Relaxed structures: CsGeI2Br

The Br and I atoms of CsGeI2Br were arranged in different patterns on the sites that they share. All patterns used one cell of 10 atoms with 6 of these sites, and the atoms and the lattice relaxed.

CsGeI2Br (Pmm2), relaxed in PBE (VASP):
{"group": "Pmm2", "cell": {"a": 4.33, "b": 5.908, "c": 7.946}, "sites": [["Br", "1a", 0, 0, 0.7486], ["Cs", "1d", 0.5, 0.5, 0.5052], ["Ge", "1c", 0.5, 0, 0.9898], ["I", "1a", 0, 0, 0.2628], ["I", "1d", 0.5, 0.5, 0.9936]]}
